Relaxed structures: CaLa2SnO

One point defect at a time was put into CaLa2SnO: O vacancy; Ca vacancy. The perfect cell has 30 atoms. Its lattice was held, and the atoms relaxed.

CaLa2SnO (P4/mmm), relaxed in r2SCAN (VASP):
{"group": "P4/mmm", "cell": {"a": 5.078, "c": 4.838}, "sites": [["Ca", "1a", 0, 0, 0], ["La", "2e", 0, 0.5, 0.5], ["O", "1b", 0, 0, 0.5], ["Sn", "1c", 0.5, 0.5, 0]]}

CaLa2SnO (P4/mmm), relaxed in PBEsol (VASP):
{"group": "P4/mmm", "cell": {"a": 5.003, "c": 4.794}, "sites": [["Ca", "1a", 0, 0, 0], ["La", "2e", 0, 0.5, 0.5], ["O", "1b", 0, 0, 0.5], ["Sn", "1c", 0.5, 0.5, 0]]}

A neutral O vacancy in CaLa2SnO (P4/mmm), 30-atom cell, relaxed in r2SCAN (VASP):
{"group": "C2/m", "cell": {"a": 14.027, "b": 10.155, "c": 10.927, "beta": 105.93}, "sites": [["Ca", "4i", 0.0886, 0.5, 0.3385], ["Ca", "4i", 0.0928, 0, 0.3292], ["Ca", "4i", 0.2495, 0, 0.997], ["La", "2a", 0, 0, 0], ["La", "2b", 0, 0.5, 0], ["La", "4h", 0, 0.2452, 0.5], ["La", "4i", 0.161, 0, 0.6667], ["La", "4i", 0.1612, 0.5, 0.671], ["La", "8j", 0.1695, 0.2514, 0.166], ["O", "2d", 0, 0.5, 0.5], ["O", "4i", 0.164, 0.5, 0.1654], ["O", "4i", 0.1698, 0, 0.1621], ["Sn", "4f", 0.25, 0.25, 0.5], ["Sn", "8j", 0.0824, 0.2506, 0.834]]}

A neutral O vacancy in CaLa2SnO (P4/mmm), 30-atom cell, relaxed in PBEsol (VASP):
{"group": "C2/m", "cell": {"a": 13.859, "b": 10.006, "c": 10.815, "beta": 106.22}, "sites": [["Ca", "4i", 0.0866, 0.5, 0.337], ["Ca", "4i", 0.0898, 0, 0.3278], ["Ca", "4i", 0.2497, 0, 0.9974], ["La", "2a", 0, 0, 0], ["La", "2b", 0, 0.5, 0], ["La", "4h", 0, 0.2458, 0.5], ["La", "4i", 0.1626, 0, 0.6651], ["La", "4i", 0.163, 0.5, 0.6692], ["La", "8j", 0.169, 0.2512, 0.1665], ["O", "2d", 0, 0.5, 0.5], ["O", "4i", 0.1649, 0.5, 0.1663], ["O", "4i", 0.1694, 0, 0.1626], ["Sn", "4f", 0.25, 0.25, 0.5], ["Sn", "8j", 0.0828, 0.2507, 0.834]]}

A neutral Ca vacancy in CaLa2SnO (P4/mmm), 30-atom cell, relaxed in r2SCAN (VASP):
{"group": "C2/m", "cell": {"a": 14.027, "b": 10.155, "c": 10.927, "beta": 105.93}, "sites": [["Ca", "2b", 0, 0.5, 0], ["Ca", "4i", 0.1536, 0.5, 0.6616], ["Ca", "4i", 0.1549, 0, 0.6502], ["La", "4f", 0.25, 0.25, 0.5], ["La", "4i", 0.0893, 0.5, 0.3251], ["La", "4i", 0.0908, 0, 0.3051], ["La", "4i", 0.242, 0, 0.0026], ["La", "8j", 0.0777, 0.2435, 0.8448], ["O", "4i", 0.0839, 0.5, 0.837], ["O", "4i", 0.0864, 0, 0.8168], ["O", "4i", 0.2487, 0, 0.4919], ["Sn", "4h", 0, 0.2498, 0.5], ["Sn", "8j", 0.176, 0.2588, 0.171]]}

A neutral Ca vacancy in CaLa2SnO (P4/mmm), 30-atom cell, relaxed in PBEsol (VASP):
{"group": "C2/m", "cell": {"a": 13.859, "b": 10.006, "c": 10.815, "beta": 106.22}, "sites": [["Ca", "2b", 0, 0.5, 0], ["Ca", "4i", 0.1552, 0.5, 0.662], ["Ca", "4i", 0.157, 0, 0.6522], ["La", "4f", 0.25, 0.25, 0.5], ["La", "4i", 0.0878, 0.5, 0.3274], ["La", "4i", 0.0896, 0, 0.3091], ["La", "4i", 0.2421, 0, 0.0027], ["La", "8j", 0.078, 0.2446, 0.8427], ["O", "4i", 0.0845, 0.5, 0.8376], ["O", "4i", 0.0866, 0, 0.8194], ["O", "4i", 0.2487, 0, 0.4926], ["Sn", "4h", 0, 0.2488, 0.5], ["Sn", "8j", 0.1758, 0.2591, 0.1708]]}
